MnRuPt2Ni2 (P2/m)

This crystal was built from MnFePt2Ni2 (P2/m; itself made from NiPt by substitution) by replacing Fe by Ru.

Method
PBEsol: plane-wave DFT (VASP), gave the structure
PET-OMat-S: machine-learned potential, relaxed for itself
r2SCAN: meta-GGA DFT (VASP), at the PBEsol geometry

Computing times, on virtual CPUs of a shared Intel Xeon server
Method | k-points | One run
PBEsol (VASP) | 8×7×7 | not given
r2SCAN (VASP) | 8×7×7 | not given
PET-OMat-S | n/a | under 1 s on 1 CPU
PBEsol+DMFT (w2dynamics) | 14×8×6 | 21 min on 8 CPUs
One run is the wall time to compute the 12-atom cell from scratch, at fixed geometry with those k-points, plus any analysis of its bands, orbitals and charges, which differs between methods. DMFT's k-points and times are for primitive cells, which can have fewer atoms, and one run covers its bands and all the iterations of its loop.

The formation energy's elemental references include antiferromagnetic fcc Mn. The density of states is a broadened average over interpolated bands, and can be 20% or more from the value at the Fermi level itself. Bulk MnRuPt2Ni2 was computed with one antiparallel order, which can lower its symmetry. At its relaxed geometry under PBEsol, the parallel order ends about 50 meV per magnetic atom higher, and no other order was tried.

Structure
The crystal is monoclinic (P2/m). Its 12-atom cell in POSCAR format:
MnRuPt2Ni2
1.0
4.4489 0 0.0908
0 5.3336 0
-0.2853 2.6668 6.4479
Mn Ru Ni Pt
2 2 4 4
Direct
0.5 0 0
0.5 0.5 0
0 0.25 0
0 0.75 0
0.6781 0.0877 0.3246
0.3219 0.9123 0.6754
0.6781 0.5877 0.3246
0.3219 0.4123 0.6754
0.8165 0.6666 0.6669
0.1835 0.8334 0.3331
0.8165 0.1666 0.6669
0.1835 0.3334 0.3331

Properties
Property | Method and value
Formation energy (eV/atom) | PBEsol gives −0.056, PET-OMat-S gives −0.065
Volume per atom (Å³) | PBEsol gives 12.76, PET-OMat-S gives 13.34
Bulk modulus (GPa) | PET-OMat-S gives 164
Density of states within 0.4 eV of E_F (states/eV per atom) | PBEsol gives 1.32, r2SCAN gives 1.11

It has no band gap in PBEsol, and the states at the Fermi level are mainly Ni d and Pt d. Dynamical mean-field theory (PBEsol+DMFT in w2dynamics; U = 6 eV and J = 0.76 eV on Mn d; U = 8.5 eV and J = 0.93 eV on Ni d; U = 4.7 eV and J = 0.62 eV on Ru d) describes the paramagnet at 600 K. Such results depend on U and J. The paramagnet is a metal whose carriers scatter off the localised d electrons of Mn, so no mass enhancement is given. It has unscreened d moments of up to 3.3 μB.

Stability
At 0 K, PET-OMat-S finds no imaginary vibration in a supercell of 48 atoms.